Relaxed structures: Ti5Nb3C2N6

In Ti5Nb3C2N6, one Nb atom in 6 (next to 1 C and 5 N) was replaced by Sn, Sb or Hf. All runs used one cell of 32 atoms, in which the atoms and the lattice relaxed.

Sn substituting for Nb (next to 1 C and 5 N) in Ti5Nb3C2N6 (Pm), 1 in 6, relaxed in r2SCAN:
32
Lattice="0 6.1691 0 -5.3205 -3.0845 0.0039 3.5396 0 9.9883" pbc="T T T"
Ti 0.008 0 0.028
Nb -2.632 1.582 0.035
Ti -0.063 3.085 0.011
Nb -2.632 4.587 0.035
C -3.551 0 1.265
N -0.876 1.531 1.288
C -3.569 3.085 1.275
N -0.876 4.638 1.288
Nb -4.4 -1.547 2.524
Nb -4.4 1.547 2.524
Ti -1.801 3.085 2.498
Ti -1.799 0 2.55
N -2.627 -1.534 3.779
N -0.054 0 3.816
N -2.627 1.534 3.779
N -0.037 3.085 3.812
Ti -0.941 1.576 4.941
Ti -3.505 3.085 4.939
Ti -0.941 4.593 4.941
Ti 1.767 3.085 4.984
N -1.766 0 6.217
N 0.886 1.525 6.171
N -1.793 3.085 6.203
N 0.886 4.644 6.171
Sn 0.003 0 7.469
Ti 2.63 1.557 7.498
Nb 0.064 3.085 7.493
Ti 2.63 4.612 7.498
N -0.94 -1.537 8.728
C 1.807 0 8.702
N -0.94 1.537 8.728
C 1.84 3.085 8.705

Sn substituting for Nb (next to 1 C and 5 N) in Ti5Nb3C2N6 (Pm), 1 in 6, relaxed in PBEsol:
32
Lattice="0 6.1331 0 -5.2823 -3.0666 0.0044 3.5132 0 9.9234" pbc="T T T"
Ti 0.006 0 0.027
Nb -2.612 1.565 0.037
Ti -0.05 3.067 0.022
Nb -2.612 4.568 0.037
C -3.525 0 1.259
N -0.872 1.523 1.278
C -3.541 3.067 1.271
N -0.872 4.61 1.278
Nb -4.384 -1.534 2.513
Ti -1.779 0 2.527
Nb -4.384 1.534 2.513
Ti -1.78 3.067 2.489
N -2.611 -1.524 3.747
N -2.611 1.524 3.747
N -0.05 0 3.793
N -0.038 3.067 3.785
Ti -3.527 0 4.949
Ti -0.931 1.57 4.916
Ti -3.476 3.067 4.913
Ti -0.931 4.564 4.916
N 0.886 1.524 6.127
N 0.886 4.609 6.127
N -1.763 0 6.17
N -1.788 3.067 6.166
Sn 0.006 0 7.422
Ti 2.621 1.541 7.436
Nb 0.034 3.067 7.43
Ti 2.621 4.592 7.436
C 1.817 3.067 8.645
N -0.936 -1.531 8.685
C 1.8 0 8.651
N -0.936 1.531 8.685

Sb substituting for Nb (next to 1 C and 5 N) in Ti5Nb3C2N6 (Pm), 1 in 6, relaxed in r2SCAN:
32
Lattice="0 6.1776 0 -5.3447 -3.0888 0.0003 3.5625 0 10.0202" pbc="T T T"
Nb -2.644 1.584 0.041
Ti -0.059 3.089 0.01
Nb -2.644 4.594 0.041
Ti 0.005 0 0.056
C -3.57 0 1.269
N -0.882 1.536 1.298
C -3.583 3.089 1.283
N -0.882 4.642 1.298
Nb -4.423 -1.547 2.526
Nb -4.423 1.547 2.526
Ti -1.806 3.089 2.512
Ti -1.81 0 2.552
N -2.64 -1.539 3.775
N -0.055 0 3.83
N -2.64 1.539 3.775
N -0.048 3.089 3.818
Ti -3.512 3.089 4.95
Ti -0.962 -1.573 4.951
Ti -3.565 0 4.963
Ti -0.962 1.573 4.951
N -1.845 0 6.183
N 0.917 1.553 6.184
N -1.793 3.089 6.22
N 0.917 4.625 6.184
Sb 0.043 0 7.485
Ti 2.671 1.558 7.519
Nb 0.068 3.089 7.528
Ti 2.671 4.62 7.519
C 1.841 0 8.738
C 1.857 3.089 8.731
N -0.941 -1.564 8.784
N -0.941 1.564 8.784

Sb substituting for Nb (next to 1 C and 5 N) in Ti5Nb3C2N6 (Pm), 1 in 6, relaxed in PBEsol:
32
Lattice="0 6.1389 0 -5.3033 -3.0694 0.0021 3.5316 0 9.955" pbc="T T T"
Nb -2.622 1.564 0.043
Ti -0.043 3.069 0.023
Nb -2.622 4.575 0.043
Ti 0.003 0 0.053
C -3.54 0 1.264
N -0.878 1.528 1.289
C -3.552 3.069 1.28
N -0.878 4.61 1.289
Nb -4.405 -1.533 2.517
Ti -1.789 0 2.531
Nb -4.405 1.533 2.517
Ti -1.785 3.069 2.506
N -2.622 -1.529 3.745
N -2.622 1.529 3.745
N -0.051 0 3.806
N -0.049 3.069 3.791
Ti -3.538 0 4.928
Ti -0.947 1.568 4.927
Ti -3.481 3.069 4.925
Ti -0.947 4.571 4.927
N -1.836 0 6.142
N 0.914 1.549 6.137
N 0.914 4.59 6.137
N -1.788 3.069 6.184
Sb 0.033 0 7.437
Ti -2.648 -1.528 7.46
Ti -2.648 1.528 7.46
Nb 0.034 3.069 7.46
N -0.939 -1.555 8.741
C 1.83 0 8.686
N -0.939 1.555 8.741
C 1.829 3.069 8.673

Hf substituting for Nb (next to 1 C and 5 N) in Ti5Nb3C2N6 (Pm), 1 in 6, relaxed in r2SCAN:
32
Lattice="0 6.1353 0 -5.3187 -3.0677 0.0041 3.5381 0 9.9892" pbc="T T T"
Nb -2.637 1.546 0.016
Nb -2.637 4.589 0.016
C -3.551 0 1.274
N -0.876 1.531 1.288
C -3.553 3.068 1.27
N -0.876 4.604 1.288
Nb -4.396 -1.545 2.522
Ti -1.792 0 2.536
Nb -4.396 1.545 2.522
Ti -1.798 3.068 2.525
N -2.626 -1.529 3.779
N -0.057 0 3.817
N -2.626 1.529 3.779
N -0.046 3.068 3.809
Ti -0.934 -1.55 4.958
Ti -0.934 1.55 4.958
Ti -3.523 3.068 4.968
Ti 1.77 3.068 5.015
N -1.807 0 6.2
N 0.901 1.526 6.171
N -1.793 3.068 6.205
N 0.901 4.609 6.171
Hf -0.015 0 7.464
Ti 2.639 1.532 7.49
Nb 0.037 3.068 7.495
Ti 2.639 4.603 7.49
C 1.829 0 8.71
C 1.833 3.068 8.702
N -0.949 -1.531 8.754
N -0.949 1.531 8.754
Ti -1.763 3.068 9.963
Ti 3.497 3.068 9.984

Hf substituting for Nb (next to 1 C and 5 N) in Ti5Nb3C2N6 (Pm), 1 in 6, relaxed in PBEsol:
32
Lattice="0 6.0957 0 -5.2792 -3.0478 0.0037 3.5124 0 9.922" pbc="T T T"
Nb -2.617 1.531 0.012
Ti -0.028 3.048 0
Nb -2.617 4.564 0.012
C -3.523 0 1.264
N -0.872 1.522 1.275
C -3.526 3.048 1.265
N -0.872 4.574 1.275
Nb -4.378 -1.527 2.514
Ti -1.775 0 2.517
Nb -4.378 1.527 2.514
Ti -1.779 3.048 2.51
N -2.608 -1.52 3.749
N -2.608 1.52 3.749
N -0.052 0 3.791
N -0.047 3.048 3.784
Ti -0.922 -1.54 4.931
Ti -0.922 1.54 4.931
Ti -3.497 3.048 4.938
Ti -3.518 0 4.973
N 0.898 1.522 6.129
N 0.898 4.573 6.129
N -1.797 0 6.154
N -1.785 3.048 6.164
Hf -0.016 0 7.414
Ti 2.627 1.52 7.43
Nb 0.021 3.048 7.436
Ti 2.627 4.576 7.43
C 1.816 3.048 8.642
N -0.941 -1.526 8.701
C 1.82 0 8.652
N -0.941 1.526 8.701
Ti -1.752 3.048 9.906
